Relaxed structures: CdZn7S8

The amount of P in CdZn7S8 was varied, by putting it in place of one S atom (site 3 of 8) in cells of 48 and 16 atoms. In each cell the atoms and the lattice relaxed.

P substituting for S (site 3 of 8) in CdZn7S8 (P3m1), 4.17% P, spin-polarized, relaxed in r2SCAN:
{"group": "P31m", "cell": {"a": 6.647, "c": 25.398}, "sites": [["Cd", "3c", 0, 0.6654, 0.9974], ["P", "1a", 0, 0, 0.7759], ["S", "1a", 0, 0, 0.1634], ["S", "1a", 0, 0, 0.53], ["S", "2b", "1/3", "2/3", 0.1633], ["S", "2b", "1/3", "2/3", 0.5294], ["S", "2b", "1/3", "2/3", 0.7748], ["S", "3c", 0, 0.3324, 0.0419], ["S", "3c", 0, 0.3334, 0.2857], ["S", "3c", 0, 0.3352, 0.6517], ["S", "3c", 0, 0.6652, 0.8987], ["S", "3c", 0, 0.6668, 0.4076], ["Zn", "1a", 0, 0, 0.2555], ["Zn", "1a", 0, 0, 0.6223], ["Zn", "1a", 0, 0, 0.8659], ["Zn", "2b", "1/3", "2/3", 0.2554], ["Zn", "2b", "1/3", "2/3", 0.6213], ["Zn", "2b", "1/3", "2/3", 0.8672], ["Zn", "3c", 0, 0.3276, 0.7442], ["Zn", "3c", 0, 0.3332, 0.1332], ["Zn", "3c", 0, 0.3335, 0.3776], ["Zn", "3c", 0, 0.6672, 0.4996]]}

P substituting for S (site 3 of 8) in CdZn7S8 (P3m1), 4.17% P, spin-polarized, relaxed in PBE:
{"group": "P31m", "cell": {"a": 6.717, "c": 25.626}, "sites": [["Cd", "3c", 0, 0.6654, 0.9977], ["P", "1a", 0, 0, 0.7762], ["S", "1a", 0, 0, 0.163], ["S", "1a", 0, 0, 0.53], ["S", "2b", "1/3", "2/3", 0.1629], ["S", "2b", "1/3", "2/3", 0.5294], ["S", "2b", "1/3", "2/3", 0.7752], ["S", "3c", 0, 0.3324, 0.0414], ["S", "3c", 0, 0.3334, 0.2854], ["S", "3c", 0, 0.335, 0.6518], ["S", "3c", 0, 0.6652, 0.8991], ["S", "3c", 0, 0.6668, 0.4075], ["Zn", "1a", 0, 0, 0.2552], ["Zn", "1a", 0, 0, 0.6224], ["Zn", "1a", 0, 0, 0.8662], ["Zn", "2b", "1/3", "2/3", 0.2551], ["Zn", "2b", "1/3", "2/3", 0.6215], ["Zn", "2b", "1/3", "2/3", 0.8677], ["Zn", "3c", 0, 0.3272, 0.7445], ["Zn", "3c", 0, 0.3332, 0.1329], ["Zn", "3c", 0, 0.3334, 0.3775], ["Zn", "3c", 0, 0.6672, 0.4996]]}

P substituting for S (site 3 of 8) in CdZn7S8 (P3m1), 12.5% P, spin-polarized, relaxed in r2SCAN:
16
Lattice="0 -3.3082 -1.91 0 0 3.82 -25.6458 0 0" pbc="T T T"
Zn -18.997 -2.205 0
S -16.661 -2.205 0
Zn -9.666 -2.205 0
S -7.334 -2.205 0
Zn -3.439 -2.205 0
S -1.124 -2.205 0
Cd -25.615 0 0
S -23.12 0 0
Zn -12.773 0 0
S -10.441 0 0
Zn -22.264 -1.103 1.91
P -19.934 -1.103 1.91
Zn -15.881 -1.103 1.91
S -13.548 -1.103 1.91
Zn -6.553 -1.103 1.91
S -4.218 -1.103 1.91

P substituting for S (site 3 of 8) in CdZn7S8 (P3m1), 12.5% P, spin-polarized, relaxed in PBE:
16
Lattice="0 -3.3446 -1.931 0 0 3.862 -25.8399 0 0" pbc="T T T"
Zn -19.16 -2.23 0
S -16.796 -2.23 0
Zn -9.738 -2.23 0
S -7.381 -2.23 0
Zn -3.454 -2.23 0
S -1.113 -2.23 0
Cd -25.812 0 0
S -23.296 0 0
Zn -12.875 0 0
S -10.517 0 0
Zn -22.44 -1.115 1.931
P -20.089 -1.115 1.931
Zn -16.012 -1.115 1.931
S -13.654 -1.115 1.931
Zn -6.596 -1.115 1.931
S -4.235 -1.115 1.931
